Relaxed structures: CaZn4Se5

In CaZn4Se5, every Se atom was replaced by S or Te. Each began in the structure of CaZn4Se5, and the atoms and the lattice relaxed within its symmetry.

CaZn4Se5 (I-4m2), relaxed in r2SCAN (our DFT code):
{"group": "I-4m2", "cell": {"a": 4.09, "c": 29.727}, "sites": [["Ca", "2b", 0, 0, 0.5], ["Se", "2d", 0, 0.5, 0.75], ["Se", "4f", 0, 0.5, 0.1572], ["Se", "4f", 0, 0.5, 0.5639], ["Zn", "4e", 0, 0, 0.1107], ["Zn", "4e", 0, 0, 0.2965]]}

CaZn4Se5 (I-4m2), relaxed in LDA (VASP):
{"group": "I-4m2", "cell": {"a": 4.015, "c": 29.337}, "sites": [["Ca", "2b", 0, 0, 0.5], ["Se", "2d", 0, 0.5, 0.75], ["Se", "4f", 0, 0.5, 0.1571], ["Se", "4f", 0, 0.5, 0.5639], ["Zn", "4e", 0, 0, 0.1106], ["Zn", "4e", 0, 0, 0.2965]]}

CaZn4S5 (I-4m2), unstable to distortion according to a learned potential, relaxed in PBEsol (our DFT code):
{"group": "I-4m2", "cell": {"a": 3.872, "c": 28.088}, "sites": [["Ca", "2b", 0, 0, 0.5], ["S", "2d", 0, 0.5, 0.75], ["S", "4f", 0, 0.5, 0.1573], ["S", "4f", 0, 0.5, 0.5643], ["Zn", "4e", 0, 0, 0.1109], ["Zn", "4e", 0, 0, 0.2964]]}

CaZn4S5 (I-4m2), unstable to distortion according to a learned potential, relaxed in LDA (VASP):
{"group": "I-4m2", "cell": {"a": 3.829, "c": 27.87}, "sites": [["Ca", "2b", 0, 0, 0.5], ["S", "2d", 0, 0.5, 0.75], ["S", "4f", 0, 0.5, 0.1574], ["S", "4f", 0, 0.5, 0.5644], ["Zn", "4e", 0, 0, 0.111], ["Zn", "4e", 0, 0, 0.2963]]}

CaZn4Te5 (I-4m2), relaxed in PBEsol (our DFT code):
{"group": "I-4m2", "cell": {"a": 4.357, "c": 32.082}, "sites": [["Ca", "2b", 0, 0, 0.5], ["Te", "2d", 0, 0.5, 0.75], ["Te", "4f", 0, 0.5, 0.1573], ["Te", "4f", 0, 0.5, 0.5643], ["Zn", "4e", 0, 0, 0.1109], ["Zn", "4e", 0, 0, 0.2964]]}

CaZn4Te5 (I-4m2), relaxed in LDA (VASP):
{"group": "I-4m2", "cell": {"a": 4.309, "c": 31.82}, "sites": [["Ca", "2b", 0, 0, 0.5], ["Te", "2d", 0, 0.5, 0.75], ["Te", "4f", 0, 0.5, 0.1573], ["Te", "4f", 0, 0.5, 0.5644], ["Zn", "4e", 0, 0, 0.1109], ["Zn", "4e", 0, 0, 0.2964]]}

CaZn4S5 (I-4m2), held on the lattice of CaZn4Se5, relaxed in r2SCAN (our DFT code):
{"group": "I-4m2", "cell": {"a": 4.09, "c": 29.728}, "sites": [["Ca", "2b", 0, 0, 0.5], ["S", "2d", 0, 0.5, 0.75], ["S", "4f", 0, 0.5, 0.1574], ["S", "4f", 0, 0.5, 0.5641], ["Zn", "4e", 0, 0, 0.111], ["Zn", "4e", 0, 0, 0.2964]]}

CaZn4S5 (I-4m2), held on the lattice of CaZn4Se5, relaxed in PBEsol (our DFT code):
{"group": "I-4m2", "cell": {"a": 4.061, "c": 29.577}, "sites": [["Ca", "2b", 0, 0, 0.5], ["S", "2d", 0, 0.5, 0.75], ["S", "4f", 0, 0.5, 0.1573], ["S", "4f", 0, 0.5, 0.5641], ["Zn", "4e", 0, 0, 0.1109], ["Zn", "4e", 0, 0, 0.2964]]}

CaZn4S5 (I-4m2), held on the lattice of CaZn4Se5, relaxed in LDA (VASP):
{"group": "I-4m2", "cell": {"a": 4.015, "c": 29.337}, "sites": [["Ca", "2b", 0, 0, 0.5], ["S", "2d", 0, 0.5, 0.75], ["S", "4f", 0, 0.5, 0.1574], ["S", "4f", 0, 0.5, 0.5643], ["Zn", "4e", 0, 0, 0.111], ["Zn", "4e", 0, 0, 0.2964]]}
